Relaxed structures: TlSbTe2

In TlSbTe2, every Sb atom was replaced by Y or Bi. Each began in the structure of TlSbTe2, and the atoms and the lattice relaxed within its symmetry.

TlSbTe2 (R-3m), relaxed in PBEsol (VASP):
{"group": "R-3m", "cell": {"a": 4.419, "c": 22.981}, "sites": [["Sb", "3b", 0, 0, 0.5], ["Te", "6c", 0, 0, 0.2412], ["Tl", "3a", 0, 0, 0]]}

TlSbTe2 (R-3m), relaxed in LDA (GPAW):
{"group": "R-3m", "cell": {"a": 4.377, "c": 22.426}, "sites": [["Sb", "3b", 0, 0, 0.5], ["Te", "6c", 0, 0, 0.2427], ["Tl", "3a", 0, 0, 0]]}

TlYTe2 (R-3m), held on the lattice of TlSbTe2, relaxed in PBEsol (VASP):
{"group": "R-3m", "cell": {"a": 4.419, "c": 22.98}, "sites": [["Te", "6c", 0, 0, 0.2403], ["Tl", "3a", 0, 0, 0], ["Y", "3b", 0, 0, 0.5]]}

TlYTe2 (R-3m), held on the lattice of TlSbTe2, relaxed in LDA (GPAW):
{"group": "R-3m", "cell": {"a": 4.378, "c": 22.427}, "sites": [["Te", "6c", 0, 0, 0.2412], ["Tl", "3a", 0, 0, 0], ["Y", "3b", 0, 0, 0.5]]}
